Relaxed structures: In4GaP3Sb2

Films of In4GaP3Sb2 with (11-20) faces were cut to different thicknesses. Each has the bulk's composition, and bare surfaces. Indices refer to the conventional cell of the ordered crystal (R3m). The in-plane lattice was held at the bulk's, and all atoms relaxed.

The (11-20) surface of In4GaP3Sb2 (R3m), 4.3 Å film, relaxed in PBEsol (VASP):
20
Lattice="17.7971 0 0 -1.0248 7.3257 0 0 0 15.1355" pbc="T T F"
Sb 7.505 4.546 5.937
Sb 0.262 6.135 5.977
P 11.746 0.258 6.379
P 14.835 3.107 6.357
P 4.224 1.58 6.648
In 17.089 3.825 7.247
In 9.9 5.34 7.208
In 13.997 0.923 7.305
Ga 2.481 6.754 7.269
In 6.527 2.329 7.365
In 13.485 4.586 7.83
In 6.015 5.992 7.771
In 17.602 0.162 7.888
In 10.412 1.677 7.928
Ga 2.994 3.091 7.866
P 3.711 5.242 8.487
P 11.234 3.921 8.757
P 14.323 6.77 8.778
Sb 8.017 0.883 9.198
Sb 0.774 2.473 9.159

The (11-20) surface of In4GaP3Sb2 (R3m), 6.4 Å film, relaxed in PBEsol (VASP):
30
Lattice="17.7971 0 0 -1.0248 7.3257 0 0 0 17.271" pbc="T T F"
Sb 7.261 4.872 6.015
Sb 0.157 6.371 6.028
P 14.572 3.304 6.348
P 11.674 0.364 6.361
P 4.035 1.701 6.568
In 17.003 3.842 6.747
In 6.477 2.316 6.805
In 14.068 0.9 6.941
In 9.92 5.322 6.903
Ga 2.555 6.755 7.081
Sb 8.06 0.918 8.635
In 10.875 1.316 8.635
Sb 0.726 2.46 8.635
Ga 3.376 2.742 8.635
P 11.194 3.905 8.635
In 13.777 4.24 8.635
P 3.671 5.274 8.635
In 6.271 5.539 8.635
P 14.349 6.788 8.635
In -0.863 7.043 8.635
Ga 2.555 6.755 10.19
In 14.068 0.9 10.33
In 9.92 5.322 10.368
In 6.477 2.316 10.466
In 17.003 3.842 10.524
P 4.035 1.701 10.703
P 11.674 0.364 10.91
P 14.572 3.304 10.923
Sb 0.157 6.371 11.243
Sb 7.261 4.872 11.256

The (11-20) surface of In4GaP3Sb2 (R3m), 8.5 Å film, relaxed in PBEsol (VASP):
40
Lattice="17.7971 0 0 -1.0248 7.3257 0 0 0 19.4065" pbc="T T F"
Sb 7.348 4.789 5.834
Sb 0.198 6.335 5.882
P 11.594 0.389 6.407
P 14.635 3.289 6.365
P 4.018 1.716 6.732
In 17.04 3.901 6.872
In 6.451 2.398 6.969
In 9.872 5.353 7.039
In 13.952 0.96 7.095
Ga 2.454 6.775 7.231
In 6.182 5.668 8.269
In 16.76 7.174 8.298
In 13.77 4.314 8.535
In 10.739 1.413 8.58
Ga 3.335 2.836 8.709
P 11.213 3.956 8.691
P 3.655 5.331 8.685
P 14.245 6.85 8.694
Sb 7.952 0.976 8.798
Sb 0.695 2.499 8.772
Sb 7.439 4.639 10.609
Sb 0.182 6.162 10.635
P 11.725 0.293 10.716
P 4.168 1.668 10.721
P 14.757 3.187 10.713
Ga 2.822 6.499 10.698
In 10.226 5.076 10.826
In 14.282 0.652 10.871
In 6.695 2.005 11.137
In 17.273 3.511 11.109
Ga 2.967 3.112 12.176
In 13.44 4.623 12.312
In 10.385 1.69 12.368
In 5.938 6.061 12.437
In 17.553 0.238 12.535
P 3.506 5.379 12.675
P 11.082 4.051 12.999
P 14.123 6.951 13.042
Sb 0.711 2.673 13.524
Sb 7.861 1.126 13.573
